Relaxed structures: CaMnNiP2

One point defect at a time was put into CaMnNiP2: P vacancy; Ca vacancy; Mn vacancy. The perfect cell has 25 atoms. Its lattice was held, and the atoms relaxed.

CaMnNiP2 (I-4m2), relaxed in PBEsol:
{"group": "I-4m2", "cell": {"a": 3.769, "c": 9.919}, "sites": [["Ca", "2a", 0, 0, 0], ["Mn", "2c", 0, 0.5, 0.25], ["Ni", "2d", 0, 0.5, 0.75], ["P", "4e", 0, 0, 0.3691]]}

A neutral P vacancy in CaMnNiP2 (I-4m2), 25-atom cell, spin-polarized, relaxed in PBEsol:
24
Lattice="5.6532 1.8844 4.9594 1.8844 -5.6532 -4.9594 -1.8844 5.6532 -4.9594" pbc="T T T"
Mn 2.036 -0.024 -7.427
Ni 0 1.884 -7.422
P 0.033 0.011 -6.198
Ca 1.953 1.849 -4.965
Ca 1.909 -1.88 -4.941
Ca 5.628 1.88 -4.941
P 3.758 -3.726 -3.659
P -0.005 0.05 -3.721
P 0.005 3.719 -3.721
P 3.78 3.726 -3.659
P 3.769 0 -3.597
Ni 1.889 3.736 -2.559
Ni 1.851 -0.009 -2.452
Ni 5.686 0.009 -2.452
Mn 0 1.884 -2.497
Mn 3.73 -1.886 -2.433
Mn 3.808 1.886 -2.433
P 5.658 -1.919 -1.343
P 1.88 1.919 -1.343
P 1.851 -1.895 -1.239
Ca 3.769 0 -0.018
Ca 3.701 3.804 -0.005
Ni 3.765 1.918 2.4
Mn 5.502 0.024 2.492

A neutral P vacancy in CaMnNiP2 (I-4m2), 25-atom cell, spin-polarized, relaxed in r2SCAN (doubtful):
24
Lattice="5.5866 1.8622 5.5431 1.8622 -5.5866 -5.5431 -1.8622 5.5866 -5.5431" pbc="T T T"
Ca 0.028 0.035 -11.025
Ni 0 1.862 -8.268
Mn 2.197 -0.004 -8.18
P 0.137 -0.022 -7.023
Ca 1.835 -1.897 -5.482
Ca 1.862 1.884 -5.535
P 3.724 0 -4.18
P 3.691 -3.728 -4.051
P 0.005 3.737 -4.097
P 3.757 3.728 -4.051
Ni 1.869 3.571 -2.892
Mn 3.661 -1.837 -2.751
Ni 1.849 -0.002 -2.841
Ni 5.6 0.002 -2.841
Mn 3.788 1.837 -2.751
Mn 0 1.862 -2.765
P 5.571 -1.868 -1.471
P 1.725 -1.84 -1.48
P 1.878 1.868 -1.471
Ca 3.724 0 -0.011
Ca 3.725 3.702 0.008
P 5.582 1.85 1.446
Ni 3.717 2.015 2.651
Mn 5.252 0.004 2.906

A neutral Ca vacancy in CaMnNiP2 (I-4m2), 25-atom cell, relaxed in PBEsol:
{"group": "I-4", "cell": {"a": 8.427, "c": 9.919}, "sites": [["Ca", "8g", 0.1024, 0.6973, 0.4997], ["Mn", "2d", 0, 0.5, 0.75], ["Mn", "8g", 0.0998, 0.1992, 0.2505], ["Ni", "2c", 0, 0.5, 0.25], ["Ni", "8g", 0.0997, 0.2, 0.7485], ["P", "4e", 0, 0, 0.3701], ["P", "8g", 0.0994, 0.7022, 0.869], ["P", "8g", 0.0996, 0.7019, 0.1314]]}

A neutral Ca vacancy in CaMnNiP2 (I-4m2), 25-atom cell, relaxed in r2SCAN (doubtful: it relaxed to a cell whose proportions differ from the given one's by over 8%):
{"group": "I-4", "cell": {"a": 8.328, "c": 11.086}, "sites": [["Ca", "8g", 0.1111, 0.6948, 0.5], ["Mn", "2d", 0, 0.5, 0.75], ["Mn", "8g", 0.0996, 0.1998, 0.2506], ["Ni", "2c", 0, 0.5, 0.25], ["Ni", "8g", 0.0998, 0.1998, 0.749], ["P", "4e", 0, 0, 0.3585], ["P", "8g", 0.1, 0.7001, 0.143], ["P", "8g", 0.1, 0.7005, 0.8565]]}

A neutral Mn vacancy in CaMnNiP2 (I-4m2), 25-atom cell, relaxed in PBEsol:
{"group": "I-4", "cell": {"a": 8.427, "c": 9.919}, "sites": [["Ca", "2a", 0, 0, 0], ["Ca", "8g", 0.0991, 0.6961, 0.5038], ["Mn", "8g", 0.1034, 0.2004, 0.2516], ["Ni", "2c", 0, 0.5, 0.25], ["Ni", "8g", 0.0992, 0.1984, 0.748], ["P", "4e", 0, 0, 0.3681], ["P", "8g", 0.0992, 0.7028, 0.132], ["P", "8g", 0.1, 0.6999, 0.8668]]}

A neutral Mn vacancy in CaMnNiP2 (I-4m2), 25-atom cell, relaxed in r2SCAN (doubtful: it relaxed to a cell whose proportions differ from the given one's by over 8%):
{"group": "I-4", "cell": {"a": 8.328, "c": 11.086}, "sites": [["Ca", "2a", 0, 0, 0], ["Ca", "8g", 0.0986, 0.6982, 0.5051], ["Mn", "8g", 0.1027, 0.2001, 0.2474], ["Ni", "2c", 0, 0.5, 0.25], ["Ni", "8g", 0.0997, 0.1989, 0.7513], ["P", "4e", 0, 0, 0.3552], ["P", "8g", 0.1008, 0.6983, 0.8534], ["P", "8g", 0.1011, 0.6999, 0.1415]]}
